Relaxed structures: SnHf3O8

Biaxial strain was applied to SnHf3O8 in the (0001) plane. Positive strain is tensile. The atoms and the rest of the lattice relaxed, so that the only stress is the imposed one.

SnHf3O8 (P3m1), -0.8% biaxial strain in the (0001) plane, relaxed in LDA (VASP):
{"group": "P3m1", "cell": {"a": 6.221, "c": 10.342}, "sites": [["Hf", "1b", "1/3", "2/3", 0.0655], ["Hf", "1c", "2/3", "1/3", 0.5628], ["Hf", "1c", "2/3", "1/3", 0.9351], ["O", "1b", "1/3", "2/3", 0.2508], ["O", "1c", "2/3", "1/3", 0.7489], ["O", "3d", 0.0005, 0.5003, 0.9997], ["O", "3d", 0.5001, 0.0001, 0.5005], ["Sn", "1b", "1/3", "2/3", 0.4363]]}

SnHf3O8 (P3m1), +0.8% biaxial strain in the (0001) plane, relaxed in LDA (VASP):
{"group": "P3m1", "cell": {"a": 6.321, "c": 10.115}, "sites": [["Hf", "1b", "1/3", "2/3", 0.0617], ["Hf", "1c", "2/3", "1/3", 0.5591], ["Hf", "1c", "2/3", "1/3", 0.9387], ["O", "1b", "1/3", "2/3", 0.2505], ["O", "1c", "2/3", "1/3", 0.7487], ["O", "3d", 0.0001, 0.5, 0.5008], ["O", "3d", 0.0003, 0.5002, 0.9996], ["Sn", "1b", "1/3", "2/3", 0.4403]]}

SnHf3O8 (P3m1), +1.6% biaxial strain in the (0001) plane, relaxed in LDA (VASP):
{"group": "P3m1", "cell": {"a": 6.371, "c": 10.001}, "sites": [["Hf", "1b", "1/3", "2/3", 0.0596], ["Hf", "1c", "2/3", "1/3", 0.5571], ["Hf", "1c", "2/3", "1/3", 0.9406], ["O", "1b", "1/3", "2/3", 0.2503], ["O", "1c", "2/3", "1/3", 0.7485], ["O", "3d", 0.0001, 0.5001, 0.501], ["O", "3d", 0.0002, 0.5001, 0.9995], ["Sn", "1b", "1/3", "2/3", 0.4424]]}

SnHf3O8 (P3m1), +1.6% biaxial strain in the (0001) plane, other dimensions held, relaxed in LDA (VASP):
{"group": "P3m1", "cell": {"a": 6.371, "c": 10.229}, "sites": [["Hf", "1b", "1/3", "2/3", 0.0619], ["Hf", "1c", "2/3", "1/3", 0.5597], ["Hf", "1c", "2/3", "1/3", 0.9385], ["O", "1b", "1/3", "2/3", 0.2502], ["O", "1c", "2/3", "1/3", 0.7489], ["O", "3d", 0.0003, 0.5002, 0.9996], ["O", "3d", 0.5001, 0.0003, 0.5008], ["Sn", "1b", "1/3", "2/3", 0.4398]]}
